Relaxed structures: BiSb3Se2Te4

One point defect at a time was put into BiSb3Se2Te4: Se-on-Sb antisite (site 3 of 3); Sb-on-Te antisite (site 1 of 4); Te vacancy (site 3 of 4). The perfect cell has 30 atoms. Its lattice was held, and the atoms relaxed.

BiSb3Se2Te4 (Cm), relaxed in PBE+D3(BJ) (VASP):
{"group": "Cm", "cell": {"a": 7.3, "b": 4.215, "c": 19.762, "beta": 97.07}, "sites": [["Bi", "2a", 0.4465, 0, 0.3412], ["Sb", "2a", 0.053, 0, 0.1562], ["Sb", "2a", 0.0547, 0.5, 0.6617], ["Sb", "2a", 0.4457, 0.5, 0.8403], ["Se", "2a", 0.2485, 0.5, 0.2458], ["Se", "2a", 0.2502, 0, 0.7509], ["Te", "2a", 0.1423, 0.5, 0.9288], ["Te", "2a", 0.1445, 0, 0.4341], ["Te", "2a", 0.3564, 0, 0.0678], ["Te", "2a", 0.3581, 0.5, 0.573]]}

A neutral Se-on-Sb antisite (site 3 of 3) in BiSb3Se2Te4 (Cm), 30-atom cell, spin-polarized, relaxed in PBE+D3(BJ) (VASP):
30
Lattice="0 -7.3002 0 -6.3221 -3.6501 0 2.1074 -1.2167 -19.6117" pbc="T T T"
Te -4.267 -9.734 -18.354
Te -2.133 -6.038 -18.354
Te -0.025 -2.419 -18.342
Sb -2.129 -8.505 -16.6
Sb -4.238 -4.852 -16.597
Sb -0.024 -4.854 -16.597
Se -0.049 -7.293 -14.852
Se -2.138 -3.611 -14.852
Se -4.249 -7.281 -14.817
Bi -0.02 -2.422 -12.97
Bi -4.241 -9.713 -12.938
Bi -2.138 -6.072 -12.938
Te -2.133 -8.502 -11.122
Te -4.246 -4.857 -11.123
Te -0.024 -4.845 -11.123
Te -4.132 -7.348 -8.33
Te 0.039 -7.313 -8.305
Te -2.077 -3.677 -8.305
Sb -4.169 -9.766 -6.58
Sb -2.056 -6.107 -6.58
Sb 0.047 -2.46 -6.547
Se -1.996 -8.581 -4.886
Se -4.195 -4.934 -4.791
Se 0.068 -4.85 -4.791
Sb 0.026 -7.357 -3.165
Sb -2.046 -3.644 -3.165
Se -4.127 -7.351 -2.951
Te -4.21 -9.618 -1.457
Te -2.205 -6.146 -1.457
Te -0.135 -2.355 -1.288

A neutral Sb-on-Te antisite (site 1 of 4) in BiSb3Se2Te4 (Cm), 30-atom cell, relaxed in PBE+D3(BJ) (VASP):
30
Lattice="0 -7.3002 0 -6.3221 -3.6501 0 2.1074 -1.2167 -19.6117" pbc="T T T"
Te -4.221 -9.727 -18.29
Te -2.118 -6.078 -18.291
Te -0.009 -2.431 -18.29
Sb -2.116 -8.521 -16.555
Sb 0 -4.857 -16.555
Sb -4.221 -4.863 -16.484
Se -4.229 -7.261 -14.825
Se 0.018 -7.311 -14.802
Se -2.149 -3.657 -14.825
Bi -2.151 -6.059 -12.855
Bi -4.209 -9.811 -12.835
Bi 0.07 -2.4 -12.835
Te -2.104 -8.508 -11.074
Te -0.006 -4.874 -11.074
Sb -4.212 -4.868 -10.954
Te -4.211 -7.294 -8.416
Te 0.028 -7.316 -8.428
Te -2.111 -3.657 -8.416
Sb -4.205 -9.737 -6.673
Sb -2.108 -6.083 -6.671
Sb 0.008 -2.44 -6.673
Se -2.11 -8.514 -4.909
Se -4.198 -4.876 -4.918
Se -0.003 -4.866 -4.909
Sb -4.22 -7.304 -3.144
Sb -0.002 -7.299 -3.144
Sb -2.106 -3.644 -3.144
Te -4.216 -9.733 -1.395
Te -2.11 -6.082 -1.399
Te -0.001 -2.432 -1.395

A neutral Te vacancy (site 3 of 4) in BiSb3Se2Te4 (Cm), 30-atom cell, relaxed in PBE+D3(BJ) (VASP):
29
Lattice="0 -7.3002 0 -6.3221 -3.6501 0 2.1074 -1.2167 -19.6117" pbc="T T T"
Te -4.242 -9.754 -18.324
Te -2.082 -6.098 -18.319
Te 0.004 -2.4 -18.324
Sb -2.105 -8.52 -16.594
Sb -4.217 -4.865 -16.582
Sb 0.004 -4.867 -16.594
Se -4.221 -7.312 -14.8
Se 0.001 -7.301 -14.824
Se -2.1 -3.639 -14.8
Bi -4.213 -9.734 -12.949
Bi -2.119 -6.077 -12.936
Bi 0.001 -2.434 -12.949
Te -2.109 -8.522 -11.121
Te -4.221 -4.863 -11.086
Te 0.004 -4.863 -11.121
Te -4.183 -7.284 -8.327
Te -0.024 -7.287 -8.341
Te -2.105 -3.685 -8.327
Sb -4.211 -9.734 -6.626
Sb 0.002 -2.436 -6.626
Sb -2.109 -6.083 -6.531
Se -2.111 -8.63 -4.833
Se -4.303 -4.816 -4.835
Se 0.096 -4.807 -4.833
Sb -4.096 -7.227 -3.085
Sb -0.126 -7.228 -3.098
Sb -2.111 -3.789 -3.085
Te -4.216 -9.731 -1.455
Te -0.003 -2.434 -1.455
